Relaxed structures: Cd2Zn3S2Te3

Films of Cd2Zn3S2Te3 with (11-20) faces were cut to different thicknesses. Each has the bulk's composition, and bare surfaces. Indices refer to the conventional cell of the ordered crystal (R3m). The in-plane lattice was held at the bulk's, and all atoms relaxed.

The (11-20) surface of Cd2Zn3S2Te3 (R3m), 4.2 Å film, relaxed in HSE06:
20
Lattice="17.6767 -0.0016 0 -1.028 7.3139 0 0 0 15.1086" pbc="T T F"
Te 2.385 4.129 6.019
Te 16.659 0.845 6.173
Te 12.537 5.149 6.2
S 9.633 2.3 6.47
S 5.365 6.858 6.793
Cd 1.437 1.767 7.14
Zn 11.7 2.903 7.231
Zn 4.631 4.717 7.191
Zn 14.83 5.888 7.204
Cd 8.727 0.174 7.341
Cd 8.213 3.831 7.769
Zn 5.145 1.06 7.92
Zn 15.345 2.231 7.904
Zn 11.186 6.56 7.878
Cd 0.923 5.424 7.969
S 5.879 3.201 8.318
S 9.119 5.957 8.64
Te 13.051 1.492 8.908
Te 16.145 4.502 8.935
Te 2.898 0.472 9.091

The (11-20) surface of Cd2Zn3S2Te3 (R3m), 4.2 Å film, relaxed in PBEsol:
20
Lattice="17.4657 0 0 -1.0151 7.2249 0 0 0 15.1086" pbc="T T F"
Te 2.37 4.073 6.014
Te 16.462 0.828 6.175
Te 12.384 5.093 6.203
S 9.519 2.277 6.446
S 5.298 6.773 6.772
Cd 1.419 1.747 7.166
Zn 11.554 2.875 7.238
Zn 4.58 4.655 7.202
Zn 14.649 5.817 7.222
Cd 8.625 0.176 7.352
Cd 8.117 3.789 7.759
Zn 5.087 1.043 7.911
Zn 15.157 2.204 7.884
Cd 0.912 5.36 7.943
Zn 11.046 6.487 7.869
S 5.805 3.161 8.342
S 9.013 5.89 8.664
Te 12.892 1.481 8.903
Te 15.954 4.441 8.931
Te 2.875 0.46 9.097

The (11-20) surface of Cd2Zn3S2Te3 (R3m), 4.2 Å film, relaxed in r2SCAN:
20
Lattice="17.6119 -0.0018 0 -1.0243 7.2878 0 0 0 15.1086" pbc="T T F"
Te 2.387 4.117 6.004
Te 16.594 0.834 6.182
Te 12.488 5.132 6.207
S 9.611 2.29 6.453
S 5.341 6.825 6.809
Cd 1.43 1.77 7.16
Zn 11.655 2.897 7.233
Zn 4.61 4.695 7.193
Zn 14.768 5.864 7.213
Cd 8.699 0.18 7.36
Cd 8.187 3.824 7.751
Zn 5.122 1.051 7.919
Zn 15.281 2.22 7.894
Cd 0.918 5.414 7.95
Zn 11.143 6.541 7.875
S 5.853 3.181 8.303
S 9.1 5.934 8.656
Te 13 1.488 8.9
Te 16.081 4.478 8.926
Te 2.898 0.473 9.106

The (11-20) surface of Cd2Zn3S2Te3 (R3m), 6.3 Å film, relaxed in HSE06:
30
Lattice="17.6767 -0.0016 0 -1.028 7.3139 0 0 0 17.215" pbc="T T F"
Te 2.436 4.185 6.071
Te 16.449 1.065 6.23
Te 12.297 5.414 6.264
S 9.384 2.508 6.469
Cd 1.428 1.692 6.68
S 5.361 6.836 6.675
Cd 8.761 0.174 6.941
Zn 11.55 3.025 6.903
Zn 14.756 5.959 6.887
Zn 4.798 4.628 7.064
Te 2.924 0.372 8.608
Zn 5.567 0.607 8.608
Te 12.948 1.627 8.608
Zn 15.628 1.957 8.608
S 5.852 3.199 8.608
Cd 8.415 3.558 8.607
Te 16.172 4.583 8.608
Cd 1.372 4.929 8.608
S 9.01 6.068 8.608
Zn 11.371 6.316 8.608
Zn 4.798 4.628 10.152
Cd 8.76 0.174 10.274
Zn 11.55 3.026 10.313
Zn 14.756 5.959 10.329
Cd 1.429 1.691 10.537
S 5.361 6.836 10.54
S 9.384 2.508 10.747
Te 16.45 1.065 10.985
Te 12.298 5.414 10.952
Te 2.436 4.185 11.145

The (11-20) surface of Cd2Zn3S2Te3 (R3m), 6.3 Å film, relaxed in PBEsol:
30
Lattice="17.4657 0 0 -1.0151 7.2249 0 0 0 17.215" pbc="T T F"
Te 2.419 4.144 6.079
Te 16.235 1.057 6.246
Te 12.155 5.353 6.282
S 9.267 2.495 6.462
Cd 1.394 1.689 6.735
S 5.28 6.755 6.686
Zn 14.582 5.891 6.942
Cd 8.643 0.19 6.997
Zn 11.404 2.999 6.954
Zn 4.737 4.572 7.118
Te 2.899 0.354 8.608
Zn 5.512 0.614 8.609
Te 12.798 1.593 8.607
Zn 15.443 1.913 8.607
S 5.794 3.131 8.609
Cd 8.333 3.502 8.608
Te 16 4.505 8.607
Cd 1.381 4.838 8.608
S 8.921 5.984 8.608
Zn 11.253 6.221 8.608
Zn 4.737 4.573 10.099
Cd 8.643 0.19 10.22
Zn 11.404 2.998 10.261
Zn 14.581 5.891 10.272
Cd 1.394 1.689 10.481
S 5.28 6.755 10.531
S 9.268 2.494 10.754
Te 12.155 5.353 10.933
Te 16.234 1.057 10.969
Te 2.418 4.144 11.136

The (11-20) surface of Cd2Zn3S2Te3 (R3m), 6.3 Å film, relaxed in r2SCAN:
30
Lattice="17.6119 -0.0018 0 -1.0243 7.2878 0 0 0 17.215" pbc="T T F"
Te 2.443 4.17 6.062
Te 16.372 1.058 6.238
Te 12.255 5.39 6.273
S 9.355 2.509 6.459
Cd 1.41 1.693 6.702
S 5.336 6.809 6.685
Zn 11.5 3.023 6.931
Zn 14.694 5.942 6.918
Cd 8.73 0.182 6.965
Zn 4.775 4.617 7.092
Te 2.924 0.365 8.608
Zn 5.552 0.609 8.608
Te 12.895 1.617 8.608
Zn 15.562 1.946 8.608
S 5.828 3.177 8.608
Cd 8.389 3.538 8.608
Te 16.116 4.56 8.607
Cd 1.388 4.89 8.608
S 8.996 6.038 8.608
Zn 11.341 6.285 8.608
Zn 4.775 4.617 10.124
Cd 8.73 0.182 10.251
Zn 11.5 3.023 10.285
Zn 14.694 5.942 10.297
Cd 1.411 1.692 10.515
S 5.336 6.809 10.53
S 9.355 2.509 10.757
Te 12.256 5.39 10.944
Te 16.372 1.058 10.976
Te 2.443 4.17 11.153

The (11-20) surface of Cd2Zn3S2Te3 (R3m), 8.4 Å film, relaxed in HSE06:
40
Lattice="17.6767 -0.0016 0 -1.028 7.3139 0 0 0 19.3214" pbc="T T F"
Te 2.533 4.156 5.905
Te 16.469 1.07 6.134
Te 12.249 5.419 6.185
S 9.399 2.476 6.449
Cd 1.418 1.765 6.739
S 5.346 6.846 6.822
Zn 14.667 6.023 6.916
Zn 11.539 3.054 6.972
Cd 8.733 0.21 7.146
Zn 4.744 4.643 7.21
Cd 1.203 5.055 8.199
Zn 15.578 2.034 8.413
Cd 8.395 3.595 8.468
Zn 11.302 6.372 8.459
Zn 5.507 0.712 8.623
Te 12.934 1.65 8.648
Te 16.083 4.645 8.611
Te 2.867 0.426 8.682
S 5.851 3.225 8.684
S 8.974 6.08 8.737
S 9.488 2.423 10.585
Te 2.353 4.083 10.64
S 5.337 6.882 10.638
Te 16.597 0.988 10.711
Zn 4.993 4.369 10.699
Te 12.42 5.307 10.674
Zn 11.816 2.715 10.863
Zn 15.064 5.691 10.91
Cd 7.881 7.252 10.854
Cd 1.717 1.398 11.124
Zn 5.258 0.986 12.112
Cd 8.219 3.867 12.176
Zn 15.181 2.366 12.406
Zn 11.025 6.711 12.351
S 5.86 3.189 12.5
Cd 0.904 5.422 12.583
S 8.885 6.133 12.873
Te 12.763 1.762 13.137
Te 15.955 4.726 13.188
Te 3.047 0.499 13.417

The (11-20) surface of Cd2Zn3S2Te3 (R3m), 8.4 Å film, relaxed in PBEsol:
40
Lattice="17.4657 0 0 -1.0151 7.2249 0 0 0 19.3214" pbc="T T F"
Te 2.522 4.106 5.917
Te 16.265 1.066 6.163
Te 12.098 5.358 6.209
S 9.289 2.454 6.455
Cd 1.39 1.768 6.815
S 5.261 6.768 6.846
Zn 11.395 3.027 7.025
Zn 14.483 5.963 6.975
Cd 8.611 0.227 7.218
Zn 4.679 4.589 7.266
Cd 1.195 4.978 8.192
Zn 15.398 2.003 8.431
Cd 8.303 3.541 8.48
Zn 11.178 6.287 8.47
Zn 5.447 0.708 8.65
Te 15.899 4.584 8.629
Te 2.837 0.409 8.714
Te 12.786 1.625 8.667
S 5.784 3.169 8.702
S 8.877 5.997 8.757
S 9.385 2.385 10.565
Te 2.329 4.022 10.609
S 5.276 6.782 10.62
Te 16.407 0.971 10.693
Zn 4.94 4.321 10.672
Te 12.279 5.238 10.655
Cd 7.795 7.153 10.842
Zn 11.686 2.675 10.851
Zn 14.891 5.616 10.891
Cd 1.703 1.366 11.13
Zn 5.187 0.976 12.056
Cd 8.103 3.84 12.105
Zn 14.99 2.351 12.346
Zn 10.888 6.639 12.297
S 5.769 3.155 12.476
Cd 0.883 5.38 12.508
S 8.782 6.067 12.867
Te 12.605 1.746 13.113
Te 15.757 4.679 13.158
Te 3.029 0.493 13.405

The (11-20) surface of Cd2Zn3S2Te3 (R3m), 8.4 Å film, relaxed in r2SCAN:
40
Lattice="17.6119 -0.0018 0 -1.0243 7.2878 0 0 0 19.3214" pbc="T T F"
Te 2.545 4.138 5.895
Te 16.397 1.065 6.15
Te 12.2 5.399 6.2
S 9.376 2.471 6.436
Cd 1.404 1.772 6.768
S 5.321 6.82 6.844
Zn 14.602 6.008 6.946
Zn 11.492 3.05 6.993
Cd 8.699 0.221 7.183
Zn 4.72 4.632 7.235
Cd 1.205 5.028 8.186
Zn 15.518 2.026 8.423
Cd 8.365 3.576 8.463
Zn 11.266 6.345 8.47
Zn 5.49 0.708 8.639
Te 12.885 1.643 8.647
Te 16.023 4.627 8.613
Te 2.862 0.42 8.692
S 5.825 3.205 8.684
S 8.951 6.051 8.754
S 9.464 2.407 10.569
Te 2.35 4.064 10.63
S 5.312 6.849 10.638
Te 16.535 0.983 10.709
Zn 4.978 4.352 10.683
Te 12.372 5.287 10.675
Zn 11.779 2.701 10.852
Zn 15.006 5.669 10.899
Cd 7.853 7.219 10.859
Cd 1.718 1.384 11.136
Zn 5.232 0.988 12.087
Cd 8.187 3.865 12.139
Zn 10.98 6.694 12.329
Zn 15.114 2.364 12.376
S 5.833 3.176 12.478
Cd 0.892 5.416 12.554
S 8.864 6.115 12.886
Te 12.712 1.755 13.122
Te 15.885 4.709 13.172
Te 3.057 0.494 13.427
